Relaxed structures: TiB

Biaxial strain was applied to TiB in the (001) plane. Positive strain is tensile. The atoms and the rest of the lattice relaxed, so that the only stress is the imposed one.

TiB (Pnma), -0.5% biaxial strain in the (001) plane, relaxed in LDA (GPAW):
{"group": "Pnma", "cell": {"a": 5.981, "b": 2.993, "c": 4.502}, "sites": [["B", "4c", 0.0302, 0.25, 0.5989], ["Ti", "4c", 0.1767, 0.25, 0.1216]]}

TiB (Pnma), +0.5% biaxial strain in the (001) plane, relaxed in LDA (GPAW):
{"group": "Pnma", "cell": {"a": 6.041, "b": 3.023, "c": 4.483}, "sites": [["B", "4c", 0.0299, 0.25, 0.5997], ["Ti", "4c", 0.1774, 0.25, 0.1214]]}

TiB (Pnma), +1% biaxial strain in the (001) plane, relaxed in LDA (GPAW):
{"group": "Pnma", "cell": {"a": 6.072, "b": 3.038, "c": 4.474}, "sites": [["B", "4c", 0.0298, 0.25, 0.6001], ["Ti", "4c", 0.1778, 0.25, 0.1213]]}

TiB (Pnma), +1% biaxial strain in the (001) plane, other dimensions held, relaxed in LDA (GPAW):
{"group": "Pnma", "cell": {"a": 6.072, "b": 3.038, "c": 4.493}, "sites": [["B", "4c", 0.0298, 0.25, 0.5996], ["Ti", "4c", 0.1777, 0.25, 0.1216]]}
